Relaxed structures: TaNb2N3

In TaNb2N3, every Nb atom was replaced by Ti or V. Each began in the structure of TaNb2N3, and the atoms and the lattice relaxed within its symmetry.

TaNb2N3 (P-6m2), relaxed in PBE (VASP):
{"group": "P-6m2", "cell": {"a": 2.957, "c": 8.665}, "sites": [["N", "1c", "1/3", "2/3", 0], ["N", "2h", "1/3", "2/3", 0.334], ["Nb", "2i", "2/3", "1/3", 0.1663], ["Ta", "1f", "2/3", "1/3", 0.5]]}

TaNb2N3 (P-6m2), relaxed in rev-vdW-DF2 (CP2K):
{"group": "P-6m2", "cell": {"a": 2.946, "c": 8.642}, "sites": [["N", "1c", "1/3", "2/3", 0], ["N", "2h", "1/3", "2/3", 0.3355], ["Nb", "2i", "2/3", "1/3", 0.1667], ["Ta", "1f", "2/3", "1/3", 0.5]]}

TaTi2N3 (P-6m2), spin-polarized, relaxed in r2SCAN (VASP) (doubtful):
{"group": "P-6m2", "cell": {"a": 2.917, "c": 8.309}, "sites": [["N", "1c", "1/3", "2/3", 0], ["N", "2h", "1/3", "2/3", 0.3306], ["Ta", "1f", "2/3", "1/3", 0.5], ["Ti", "2i", "2/3", "1/3", 0.1627]]}

TaV2N3 (P-6m2), relaxed in PBE (VASP):
{"group": "P-6m2", "cell": {"a": 2.832, "c": 8.196}, "sites": [["N", "1c", "1/3", "2/3", 0], ["N", "2h", "1/3", "2/3", 0.3203], ["Ta", "1f", "2/3", "1/3", 0.5], ["V", "2i", "2/3", "1/3", 0.1598]]}

TaV2N3 (P-6m2), relaxed in r2SCAN (VASP):
{"group": "P-6m2", "cell": {"a": 2.82, "c": 8.166}, "sites": [["N", "1c", "1/3", "2/3", 0], ["N", "2h", "1/3", "2/3", 0.3202], ["Ta", "1f", "2/3", "1/3", 0.5], ["V", "2i", "2/3", "1/3", 0.1599]]}

TaV2N3 (P-6m2), relaxed in rev-vdW-DF2 (CP2K):
{"group": "P-6m2", "cell": {"a": 2.819, "c": 8.155}, "sites": [["N", "1c", "1/3", "2/3", 0], ["N", "2h", "1/3", "2/3", 0.3215], ["Ta", "1f", "2/3", "1/3", 0.5], ["V", "2i", "2/3", "1/3", 0.1602]]}

TaV2N3 (P-6m2), held on the lattice of TaNb2N3, relaxed in PBE (VASP):
{"group": "P-6m2", "cell": {"a": 2.957, "c": 8.665}, "sites": [["N", "1c", "1/3", "2/3", 0], ["N", "2h", "1/3", "2/3", 0.3243], ["Ta", "1f", "2/3", "1/3", 0.5], ["V", "2i", "2/3", "1/3", 0.1605]]}

TaV2N3 (P-6m2), held on the lattice of TaNb2N3, relaxed in r2SCAN (VASP):
{"group": "P-6m2", "cell": {"a": 2.949, "c": 8.645}, "sites": [["N", "1c", "1/3", "2/3", 0], ["N", "2h", "1/3", "2/3", 0.3241], ["Ta", "1f", "2/3", "1/3", 0.5], ["V", "2i", "2/3", "1/3", 0.1606]]}
